Relaxed structures: InBNP

Biaxial strain was applied to InBNP in the (0001) plane. Positive strain is tensile. Indices refer to the conventional cell of the ordered crystal (P3m1). The atoms and the rest of the lattice relaxed, so that the only stress is the imposed one.

InBNP (P3m1), -0.8% biaxial strain in the (0001) plane, relaxed in PBEsol (VASP):
{"group": "P3m1", "cell": {"a": 3.313, "c": 5.691}, "sites": [["B", "1a", 0, 0, 0.5455], ["In", "1c", "2/3", "1/3", 0.9796], ["N", "1a", 0, 0, 0.8149], ["P", "1c", "2/3", "1/3", 0.42]]}

InBNP (P3m1), -1.6% biaxial strain in the (0001) plane, relaxed in PBEsol (VASP):
{"group": "P3m1", "cell": {"a": 3.286, "c": 5.705}, "sites": [["B", "1a", 0, 0, 0.5452], ["In", "1c", "2/3", "1/3", 0.981], ["N", "1a", 0, 0, 0.8138], ["P", "1c", "2/3", "1/3", 0.42]]}

InBNP (P3m1), -2.4% biaxial strain in the (0001) plane, relaxed in PBEsol (VASP):
{"group": "P3m1", "cell": {"a": 3.259, "c": 5.719}, "sites": [["B", "1a", 0, 0, 0.5451], ["In", "1c", "2/3", "1/3", 0.9823], ["N", "1a", 0, 0, 0.8128], ["P", "1c", "2/3", "1/3", 0.4199]]}

InBNP (P3m1), -2.4% biaxial strain in the (0001) plane, other dimensions held, relaxed in PBEsol (VASP):
{"group": "P3m1", "cell": {"a": 3.259, "c": 5.677}, "sites": [["B", "1a", 0, 0, 0.5445], ["In", "1c", "2/3", "1/3", 0.9823], ["N", "1a", 0, 0, 0.8135], ["P", "1c", "2/3", "1/3", 0.4197]]}
